Relaxed structures: Nb5Au2

In Nb5Au2, every Au atom was replaced by Cu, Ag or Cd. Each began in the structure of Nb5Au2, and the atoms and the lattice relaxed within its symmetry.

Nb5Au2 (I4/mmm), relaxed in PBEsol (Quantum ESPRESSO):
{"group": "I4/mmm", "cell": {"a": 3.342, "c": 21.746}, "sites": [["Au", "4e", 0, 0, 0.2856], ["Nb", "2a", 0, 0, 0], ["Nb", "4e", 0, 0, 0.1444], ["Nb", "4e", 0, 0, 0.4255]]}

Nb5Cu2 (I4/mmm), relaxed in PBEsol (Quantum ESPRESSO):
{"group": "I4/mmm", "cell": {"a": 3.257, "c": 21.003}, "sites": [["Cu", "4e", 0, 0, 0.2789], ["Nb", "2a", 0, 0, 0], ["Nb", "4e", 0, 0, 0.1526], ["Nb", "4e", 0, 0, 0.4214]]}

Nb5Ag2 (I4/mmm), relaxed in PBEsol (Quantum ESPRESSO):
{"group": "I4/mmm", "cell": {"a": 3.331, "c": 21.883}, "sites": [["Ag", "4e", 0, 0, 0.2837], ["Nb", "2a", 0, 0, 0], ["Nb", "4e", 0, 0, 0.1414], ["Nb", "4e", 0, 0, 0.4254]]}

Nb5Cd2 (I4/mmm), relaxed in PBEsol (Quantum ESPRESSO):
{"group": "I4/mmm", "cell": {"a": 3.351, "c": 22.843}, "sites": [["Cd", "4e", 0, 0, 0.2882], ["Nb", "2a", 0, 0, 0], ["Nb", "4e", 0, 0, 0.1318], ["Nb", "4e", 0, 0, 0.429]]}

Nb5Cd2 (I4/mmm), held on the lattice of Nb5Au2, relaxed in r2SCAN (VASP):
{"group": "I4/mmm", "cell": {"a": 3.373, "c": 21.963}, "sites": [["Cd", "4e", 0, 0, 0.2862], ["Nb", "2a", 0, 0, 0], ["Nb", "4e", 0, 0, 0.1348], ["Nb", "4e", 0, 0, 0.4274]]}

Nb5Cd2 (I4/mmm), held on the lattice of Nb5Au2, relaxed in PBEsol (Quantum ESPRESSO):
{"group": "I4/mmm", "cell": {"a": 3.342, "c": 21.747}, "sites": [["Cd", "4e", 0, 0, 0.2861], ["Nb", "2a", 0, 0, 0], ["Nb", "4e", 0, 0, 0.1353], ["Nb", "4e", 0, 0, 0.4273]]}
